Relaxed structures: Ga2AlP3

In Ga2AlP3, a fraction x of the P atoms was replaced by As. Every composition used one cell of 12 atoms with 6 of these sites, and the atoms and the lattice relaxed.

Ga2AlP3 (Cmc21), relaxed in r2SCAN (our DFT code):
{"group": "Cmc2_1", "cell": {"a": 3.852, "b": 20.0, "c": 6.345}, "sites": [["Al", "4a", 0, 0.4443, 0.5009], ["Ga", "4a", 0, 0.1114, 0.4998], ["Ga", "4a", 0, 0.2223, 0.9992], ["P", "4a", 0, 0.1113, 0.1262], ["P", "4a", 0, 0.2223, 0.6254], ["P", "4a", 0, 0.4442, 0.1265]]}

Ga2AlP3 (Cmc21), relaxed in optPBE-vdW (VASP):
{"group": "Cmc2_1", "cell": {"a": 3.894, "b": 20.208, "c": 6.416}, "sites": [["Al", "4a", 0, 0.4444, 0.5008], ["Ga", "4a", 0, 0.111, 0.4997], ["Ga", "4a", 0, 0.2221, 0.9993], ["P", "4a", 0, 0.1107, 0.1253], ["P", "4a", 0, 0.2222, 0.6251], ["P", "4a", 0, 0.4447, 0.1278]]}

Ga4Al2AsP5 (Cm), relaxed in r2SCAN (our DFT code):
{"group": "Cm", "cell": {"a": 20.127, "b": 3.876, "c": 6.384, "beta": 90.02}, "sites": [["Al", "2a", 0.0561, 0.5, 0.9995], ["Al", "2a", 0.4472, 0, 0.4978], ["As", "2a", 0.3884, 0.5, 0.6277], ["Ga", "2a", 0.1114, 0, 0.4986], ["Ga", "2a", 0.222, 0, 0.9976], ["Ga", "2a", 0.2747, 0.5, 0.4964], ["Ga", "2a", 0.3885, 0.5, 0.01], ["P", "2a", 0.0571, 0.5, 0.6263], ["P", "2a", 0.1112, 0, 0.1254], ["P", "2a", 0.2212, 0, 0.6248], ["P", "2a", 0.2768, 0.5, 0.1248], ["P", "2a", 0.4452, 0, 0.1272]]}

Ga4Al2AsP5 (Cm), relaxed in PBEsol (our DFT code):
{"group": "Cm", "cell": {"a": 20.088, "b": 3.868, "c": 6.368, "beta": 90.03}, "sites": [["Al", "2a", 0.0561, 0.5, 0.9996], ["Al", "2a", 0.4474, 0, 0.4979], ["As", "2a", 0.3882, 0.5, 0.628], ["Ga", "2a", 0.1115, 0, 0.4985], ["Ga", "2a", 0.222, 0, 0.9974], ["Ga", "2a", 0.2746, 0.5, 0.4961], ["Ga", "2a", 0.3884, 0.5, 0.0108], ["P", "2a", 0.0574, 0.5, 0.626], ["P", "2a", 0.1114, 0, 0.1256], ["P", "2a", 0.2212, 0, 0.6247], ["P", "2a", 0.2767, 0.5, 0.1246], ["P", "2a", 0.4451, 0, 0.1268]]}

Ga4Al2AsP5 (Cm), relaxed in optPBE-vdW (VASP):
{"group": "Cm", "cell": {"a": 20.356, "b": 3.922, "c": 6.462, "beta": 90.03}, "sites": [["Al", "2a", 0.056, 0.5, 0.9993], ["Al", "2a", 0.4477, 0, 0.4974], ["As", "2a", 0.3889, 0.5, 0.6271], ["Ga", "2a", 0.1111, 0, 0.4983], ["Ga", "2a", 0.2217, 0, 0.9975], ["Ga", "2a", 0.2747, 0.5, 0.4961], ["Ga", "2a", 0.3889, 0.5, 0.0108], ["P", "2a", 0.0568, 0.5, 0.6276], ["P", "2a", 0.1106, 0, 0.1244], ["P", "2a", 0.221, 0, 0.6244], ["P", "2a", 0.2768, 0.5, 0.1245], ["P", "2a", 0.4459, 0, 0.1286]]}

Ga2AlAs2P (Cm), relaxed in r2SCAN (our DFT code):
{"group": "Cm", "cell": {"a": 20.504, "b": 3.949, "c": 6.506, "beta": 90.02}, "sites": [["Al", "2a", 0.0533, 0.5, 0.9944], ["Al", "2a", 0.4443, 0, 0.5087], ["As", "2a", 0.0558, 0.5, 0.3718], ["As", "2a", 0.1111, 0, 0.8723], ["As", "2a", 0.278, 0.5, 0.875], ["As", "2a", 0.3885, 0.5, 0.3749], ["Ga", "2a", 0.1139, 0, 0.4954], ["Ga", "2a", 0.2223, 0, 0.0097], ["Ga", "2a", 0.2752, 0.5, 0.4959], ["Ga", "2a", 0.391, 0.5, 0.9962], ["P", "2a", 0.2224, 0, 0.3752], ["P", "2a", 0.4441, 0, 0.8746]]}

Ga2AlAs2P (Cm), relaxed in PBEsol (our DFT code):
{"group": "Cm", "cell": {"a": 20.474, "b": 3.943, "c": 6.492, "beta": 90.02}, "sites": [["Al", "2a", 0.0531, 0.5, 0.9939], ["Al", "2a", 0.4443, 0, 0.5091], ["As", "2a", 0.0559, 0.5, 0.3719], ["As", "2a", 0.1113, 0, 0.8719], ["As", "2a", 0.278, 0.5, 0.8751], ["As", "2a", 0.3883, 0.5, 0.3747], ["Ga", "2a", 0.114, 0, 0.4949], ["Ga", "2a", 0.2224, 0, 0.0102], ["Ga", "2a", 0.2751, 0.5, 0.4958], ["Ga", "2a", 0.3911, 0.5, 0.996], ["P", "2a", 0.2225, 0, 0.3754], ["P", "2a", 0.4438, 0, 0.8751]]}

Ga2AlAs2P (Cm), relaxed in optPBE-vdW (VASP):
{"group": "Cm", "cell": {"a": 20.792, "b": 4.006, "c": 6.603, "beta": 90.02}, "sites": [["Al", "2a", 0.0555, 0.5, 0.4902], ["Al", "2a", 0.4471, 0, 0.0063], ["As", "2a", 0.111, 0, 0.6242], ["As", "2a", 0.2219, 0, 0.1245], ["As", "2a", 0.3895, 0.5, 0.1273], ["As", "2a", 0.4447, 0, 0.6298], ["Ga", "2a", 0.1084, 0, 0.0039], ["Ga", "2a", 0.2248, 0, 0.5042], ["Ga", "2a", 0.2779, 0.5, 0.9892], ["Ga", "2a", 0.3863, 0.5, 0.5051], ["P", "2a", 0.0554, 0.5, 0.1268], ["P", "2a", 0.2776, 0.5, 0.6244]]}

Ga4Al2As5P (Cm), relaxed in r2SCAN (our DFT code):
{"group": "Cm", "cell": {"a": 20.638, "b": 3.974, "c": 6.546, "beta": 90.0}, "sites": [["Al", "2a", 0.0562, 0.5, 0.0023], ["Al", "2a", 0.4443, 0, 0.502], ["As", "2a", 0.0568, 0.5, 0.6272], ["As", "2a", 0.1121, 0, 0.127], ["As", "2a", 0.2767, 0.5, 0.1244], ["As", "2a", 0.3874, 0.5, 0.6262], ["As", "2a", 0.4445, 0, 0.1273], ["Ga", "2a", 0.1143, 0, 0.5028], ["Ga", "2a", 0.2223, 0, 0.989], ["Ga", "2a", 0.2748, 0.5, 0.5024], ["Ga", "2a", 0.3883, 0.5, 0.0013], ["P", "2a", 0.2225, 0, 0.6241]]}

Ga4Al2As5P (Cm), relaxed in PBEsol (our DFT code):
{"group": "Cm", "cell": {"a": 20.613, "b": 3.969, "c": 6.533, "beta": 90.0}, "sites": [["Al", "2a", 0.0557, 0.5, 0.4976], ["Al", "2a", 0.4438, 0, 0.9974], ["As", "2a", 0.0557, 0.5, 0.873], ["As", "2a", 0.1129, 0, 0.3736], ["As", "2a", 0.2234, 0, 0.8757], ["As", "2a", 0.3877, 0.5, 0.8727], ["As", "2a", 0.443, 0, 0.3732], ["Ga", "2a", 0.1118, 0, 0.9985], ["Ga", "2a", 0.2254, 0, 0.4977], ["Ga", "2a", 0.2777, 0.5, 0.0116], ["Ga", "2a", 0.3855, 0.5, 0.4968], ["P", "2a", 0.2774, 0.5, 0.3762]]}

Ga4Al2As5P (Cm), relaxed in optPBE-vdW (VASP):
{"group": "Cm", "cell": {"a": 20.948, "b": 4.035, "c": 6.651, "beta": 90.0}, "sites": [["Al", "2a", 0.0561, 0.5, 0.0025], ["Al", "2a", 0.4444, 0, 0.5022], ["As", "2a", 0.0564, 0.5, 0.6286], ["As", "2a", 0.1117, 0, 0.1263], ["As", "2a", 0.2767, 0.5, 0.1238], ["As", "2a", 0.3878, 0.5, 0.6256], ["As", "2a", 0.445, 0, 0.1288], ["Ga", "2a", 0.1142, 0, 0.503], ["Ga", "2a", 0.2221, 0, 0.9879], ["Ga", "2a", 0.2747, 0.5, 0.5023], ["Ga", "2a", 0.3886, 0.5, 0.0014], ["P", "2a", 0.2224, 0, 0.6235]]}

Ga2AlAs3 (Cmc21), relaxed in optPBE-vdW (VASP):
{"group": "Cmc2_1", "cell": {"a": 4.066, "b": 21.092, "c": 6.7}, "sites": [["Al", "4a", 0, 0.4444, 0.5006], ["As", "4a", 0, 0.1105, 0.1251], ["As", "4a", 0, 0.2222, 0.6252], ["As", "4a", 0, 0.4448, 0.128], ["Ga", "4a", 0, 0.1109, 0.4996], ["Ga", "4a", 0, 0.222, 0.9995]]}
